Relaxed structures: ZnWO4

The crystal structure of ZnWO4 was changed from P2/c to I41/a or C2/c. The composition was held, and the atoms and the lattice relaxed within each structure's symmetry.

ZnWO4 (P2/c), relaxed in rVV10:
{"group": "P2/c", "cell": {"a": 4.724, "b": 5.812, "c": 4.984, "beta": 90.53}, "sites": [["O", "4g", 0.2173, 0.1055, 0.4369], ["O", "4g", 0.2557, 0.3764, 0.9029], ["W", "2e", 0, 0.1832, 0.75], ["Zn", "2f", 0.5, 0.3186, 0.25]]}
